Relaxed structures: Ta2ZnBr6

In Ta2ZnBr6, a fraction x of the Br atoms was replaced by Cl. Every composition used one cell of 9 atoms with 6 of these sites, and the atoms and the lattice relaxed.

Ta2ZnBr5Cl (Cm), relaxed in rev-vdW-DF2 (VASP):
{"group": "Cm", "cell": {"a": 14.612, "b": 3.47, "c": 8.882, "beta": 108.75}, "sites": [["Br", "2a", 0.1414, 0.5, 0.0511], ["Br", "2a", 0.1742, 0.5, 0.6549], ["Br", "2a", 0.3233, 0, 0.3426], ["Br", "2a", 0.3551, 0, 0.9495], ["Br", "2a", 0.4574, 0.5, 0.6802], ["Cl", "2a", 0.0522, 0, 0.32], ["Ta", "2a", 0.1944, 0.5, 0.3763], ["Ta", "2a", 0.3035, 0, 0.6221], ["Zn", "2a", 0.4984, 0.5, 0.0033]]}

Ta2ZnBr2Cl4 (C2/m), relaxed in rev-vdW-DF2 (VASP):
{"group": "C2/m", "cell": {"a": 14.292, "b": 3.375, "c": 8.616, "beta": 109.99}, "sites": [["Br", "4i", 0.174, 0.5, 0.6586], ["Cl", "4i", 0.043, 0, 0.3048], ["Cl", "4i", 0.1343, 0.5, 0.0491], ["Ta", "4i", 0.1904, 0.5, 0.3685], ["Zn", "2a", 0, 0, 0]]}

Ta2ZnBrCl5 (Cm), relaxed in rev-vdW-DF2 (VASP):
{"group": "Cm", "cell": {"a": 14.267, "b": 3.334, "c": 8.447, "beta": 108.61}, "sites": [["Br", "2a", 0.4653, 0.5, 0.6813], ["Cl", "2a", 0.0428, 0, 0.3151], ["Cl", "2a", 0.1365, 0.5, 0.0516], ["Cl", "2a", 0.1824, 0.5, 0.6574], ["Cl", "2a", 0.3146, 0, 0.3414], ["Cl", "2a", 0.3619, 0, 0.9512], ["Ta", "2a", 0.1898, 0.5, 0.3707], ["Ta", "2a", 0.3077, 0, 0.6286], ["Zn", "2a", 0.499, 0.5, 0.0028]]}

Ta2ZnCl6 (C2/m), relaxed in rev-vdW-DF2 (VASP):
{"group": "C2/m", "cell": {"a": 13.935, "b": 3.299, "c": 8.402, "beta": 108.36}, "sites": [["Cl", "4i", 0.04, 0, 0.3112], ["Cl", "4i", 0.1386, 0.5, 0.0467], ["Cl", "4i", 0.179, 0.5, 0.6542], ["Ta", "4i", 0.1906, 0.5, 0.369], ["Zn", "2a", 0, 0, 0]]}
